Relaxed structures: CaCu2Sn2

The crystal structure of CaCu2Sn2 was changed from C2/m to I4/mmm, Cmcm or P4/nmm. The composition was held, and the atoms and the lattice relaxed within each structure's symmetry.

CaCu2Sn2 (C2/m), relaxed in r2SCAN-L (VASP):
{"group": "C2/m", "cell": {"a": 10.983, "b": 4.233, "c": 4.82, "beta": 107.94}, "sites": [["Ca", "2a", 0, 0, 0], ["Cu", "4i", 0.2393, 0.5, 0.135], ["Sn", "4i", 0.1421, 0.5, 0.5678]]}

CaCu2Sn2 (I4/mmm), unstable to distortion according to a learned potential, relaxed in PBEsol (our DFT code):
{"group": "I4/mmm", "cell": {"a": 4.35, "c": 11.02}, "sites": [["Ca", "2a", 0, 0, 0], ["Cu", "4d", 0, 0.5, 0.25], ["Sn", "4e", 0, 0, 0.3725]]}

CaCu2Sn2 (I4/mmm), unstable to distortion according to a learned potential, relaxed in r2SCAN-L (VASP):
{"group": "I4/mmm", "cell": {"a": 4.401, "c": 11.183}, "sites": [["Ca", "2a", 0, 0, 0], ["Cu", "4d", 0, 0.5, 0.25], ["Sn", "4e", 0, 0, 0.3731]]}

CaCu2Sn2 (Cmcm), unstable to distortion according to a learned potential, relaxed in PBEsol (our DFT code):
{"group": "Cmcm", "cell": {"a": 6.287, "b": 6.129, "c": 10.841}, "sites": [["Ca", "4c", 0, 0.2194, 0.25], ["Cu", "8e", 0.206, 0, 0], ["Sn", "8f", 0, 0.2937, 0.6186]]}

CaCu2Sn2 (Cmcm), unstable to distortion according to a learned potential, relaxed in r2SCAN-L (VASP):
{"group": "Cmcm", "cell": {"a": 6.314, "b": 6.23, "c": 11.027}, "sites": [["Ca", "4c", 0, 0.221, 0.25], ["Cu", "8e", 0.208, 0, 0], ["Sn", "8f", 0, 0.2903, 0.6199]]}

CaCu2Sn2 (P4/nmm), unstable to distortion according to a learned potential, relaxed in PBEsol (our DFT code):
{"group": "P4/nmm", "origin": 2, "cell": {"a": 4.34, "c": 10.902}, "sites": [["Ca", "2c", 0.25, 0.25, 0.7632], ["Cu", "2a", 0.25, 0.75, 0], ["Cu", "2c", 0.25, 0.25, 0.3597], ["Sn", "2b", 0.25, 0.75, 0.5], ["Sn", "2c", 0.25, 0.25, 0.1289]]}

CaCu2Sn2 (P4/nmm), unstable to distortion according to a learned potential, relaxed in r2SCAN-L (VASP):
{"group": "P4/nmm", "origin": 2, "cell": {"a": 4.384, "c": 11.078}, "sites": [["Ca", "2c", 0.25, 0.25, 0.764], ["Cu", "2a", 0.25, 0.75, 0], ["Cu", "2c", 0.25, 0.25, 0.3593], ["Sn", "2b", 0.25, 0.75, 0.5], ["Sn", "2c", 0.25, 0.25, 0.1294]]}
